Relaxed structures: Sb2Te2Se

In a sheet of Sb2Te2Se, every Sb atom was replaced by Ga, As, In or Bi. Each began in the structure of Sb2Te2Se, and the atoms and the in-plane lattice relaxed within its symmetry.

A sheet of Ga2Te2Se, unstable to distortion according to a learned potential, relaxed in PBEsol (GPAW):
10
Lattice="10.2223 0 0 0 3.8992 0 0 0 19.3009" pbc="T T F"
Te 8.128 2.924 7.193
Te 4.221 0.975 8.077
Ga 9.612 0.975 8.456
Se 1.192 2.924 8.472
Ga 5.937 2.924 8.544
Ga 4.285 0.975 10.757
Se 9.03 0.975 10.829
Ga 0.611 2.924 10.845
Te 6.002 2.924 11.224
Te 2.094 0.975 12.107

A sheet of As2Te2Se, relaxed in PBEsol (GPAW):
10
Lattice="9.4431 0 0 0 3.9036 0 0 0 19.2117" pbc="T T F"
Te 7.816 2.928 6.567
Te 4.534 0.976 7.797
As 9.171 0.976 7.895
As 6.152 2.928 8.9
Se 1.596 2.928 9.288
Se 7.847 0.976 9.924
As 3.291 0.976 10.312
As 0.272 2.928 11.317
Te 4.909 2.928 11.415
Te 1.627 0.976 12.645

A sheet of Bi2Te2Se, relaxed in PBEsol (GPAW):
10
Lattice="9.5466 0 0 0 4.2913 0 0 0 20.2157" pbc="T T F"
Te 8.18 3.218 6.699
Te 4.268 1.073 8.136
Bi 0.123 1.073 8.172
Bi 6.166 3.218 9.104
Se 1.584 3.218 9.933
Se 7.963 1.073 10.283
Bi 3.38 1.073 11.112
Bi 9.424 3.218 12.043
Te 5.278 3.218 12.08
Te 1.367 1.073 13.516
